Relaxed structures: CdSb2

In CdSb2, every Cd atom was replaced by Zn or Hg. Each began in the structure of CdSb2, and the atoms and the lattice relaxed within its symmetry.

CdSb2 (I4122), relaxed in optB88-vdW (VASP):
{"group": "I4_122", "cell": {"a": 8.699, "c": 5.158}, "sites": [["Cd", "4a", 0, 0, 0], ["Sb", "8f", 0.0402, 0.25, 0.625]]}

CdSb2 (I4122), relaxed in TM (VASP):
{"group": "I4_122", "cell": {"a": 8.558, "c": 4.994}, "sites": [["Cd", "4a", 0, 0, 0], ["Sb", "8f", 0.0396, 0.25, 0.625]]}

CdSb2 (I4122), relaxed in HSE12s (our DFT code):
{"group": "I4_122", "cell": {"a": 8.694, "c": 5.083}, "sites": [["Cd", "4a", 0, 0, 0], ["Sb", "8f", 0.0457, 0.25, 0.625]]}

CdSb2 (I4122), relaxed in HSE06 (our DFT code):
{"group": "I4_122", "cell": {"a": 8.692, "c": 5.078}, "sites": [["Cd", "4a", 0, 0, 0], ["Sb", "8f", 0.0452, 0.25, 0.625]]}

ZnSb2 (I4122), relaxed in r2SCAN (our DFT code):
{"group": "I4_122", "cell": {"a": 8.389, "c": 4.754}, "sites": [["Sb", "8f", 0.0335, 0.25, 0.625], ["Zn", "4a", 0, 0, 0]]}

ZnSb2 (I4122), relaxed in PBEsol (our DFT code):
{"group": "I4_122", "cell": {"a": 8.242, "c": 4.71}, "sites": [["Sb", "8f", 0.0274, 0.25, 0.625], ["Zn", "4a", 0, 0, 0]]}

ZnSb2 (I4122), relaxed in optB88-vdW (VASP):
{"group": "I4_122", "cell": {"a": 8.41, "c": 4.841}, "sites": [["Sb", "8f", 0.0297, 0.25, 0.625], ["Zn", "4a", 0, 0, 0]]}

ZnSb2 (I4122), relaxed in TM (VASP):
{"group": "I4_122", "cell": {"a": 8.246, "c": 4.64}, "sites": [["Sb", "8f", 0.0277, 0.25, 0.625], ["Zn", "4a", 0, 0, 0]]}

ZnSb2 (I4122), relaxed in HSE06 (our DFT code):
{"group": "I4_122", "cell": {"a": 8.383, "c": 4.774}, "sites": [["Sb", "8f", 0.0349, 0.25, 0.625], ["Zn", "4a", 0, 0, 0]]}

HgSb2 (I4122), unstable to distortion according to a learned potential, relaxed in r2SCAN (our DFT code):
{"group": "I4_122", "cell": {"a": 8.703, "c": 5.16}, "sites": [["Hg", "4a", 0, 0, 0], ["Sb", "8f", 0.045, 0.25, 0.625]]}

HgSb2 (I4122), unstable to distortion according to a learned potential, relaxed in PBEsol (our DFT code):
{"group": "I4_122", "cell": {"a": 8.494, "c": 5.136}, "sites": [["Hg", "4a", 0, 0, 0], ["Sb", "8f", 0.0387, 0.25, 0.625]]}

HgSb2 (I4122), unstable to distortion according to a learned potential, relaxed in optB88-vdW (VASP):
{"group": "I4_122", "cell": {"a": 8.635, "c": 5.316}, "sites": [["Hg", "4a", 0, 0, 0], ["Sb", "8f", 0.0401, 0.25, 0.625]]}

HgSb2 (I4122), unstable to distortion according to a learned potential, relaxed in TM (VASP):
{"group": "I4_122", "cell": {"a": 8.507, "c": 5.104}, "sites": [["Hg", "4a", 0, 0, 0], ["Sb", "8f", 0.0393, 0.25, 0.625]]}

HgSb2 (I4122), unstable to distortion according to a learned potential, relaxed in HSE12s (our DFT code):
{"group": "I4_122", "cell": {"a": 8.666, "c": 5.153}, "sites": [["Hg", "4a", 0, 0, 0], ["Sb", "8f", 0.0459, 0.25, 0.625]]}

HgSb2 (I4122), unstable to distortion according to a learned potential, relaxed in HSE06 (our DFT code):
{"group": "I4_122", "cell": {"a": 8.666, "c": 5.155}, "sites": [["Hg", "4a", 0, 0, 0], ["Sb", "8f", 0.0454, 0.25, 0.625]]}

ZnSb2 (I4122), held on the lattice of CdSb2, relaxed in r2SCAN (our DFT code):
{"group": "I4_122", "cell": {"a": 8.716, "c": 5.074}, "sites": [["Sb", "8f", 0.0428, 0.25, 0.625], ["Zn", "4a", 0, 0, 0]]}

ZnSb2 (I4122), held on the lattice of CdSb2, relaxed in PBEsol (our DFT code):
{"group": "I4_122", "cell": {"a": 8.54, "c": 5.035}, "sites": [["Sb", "8f", 0.0372, 0.25, 0.625], ["Zn", "4a", 0, 0, 0]]}

ZnSb2 (I4122), held on the lattice of CdSb2, relaxed in optB88-vdW (VASP):
{"group": "I4_122", "cell": {"a": 8.696, "c": 5.161}, "sites": [["Sb", "8f", 0.0384, 0.25, 0.625], ["Zn", "4a", 0, 0, 0]]}

ZnSb2 (I4122), held on the lattice of CdSb2, relaxed in TM (VASP):
{"group": "I4_122", "cell": {"a": 8.558, "c": 4.994}, "sites": [["Sb", "8f", 0.0378, 0.25, 0.625], ["Zn", "4a", 0, 0, 0]]}

ZnSb2 (I4122), held on the lattice of CdSb2, relaxed in HSE06 (our DFT code):
{"group": "I4_122", "cell": {"a": 8.69, "c": 5.08}, "sites": [["Sb", "8f", 0.0437, 0.25, 0.625], ["Zn", "4a", 0, 0, 0]]}
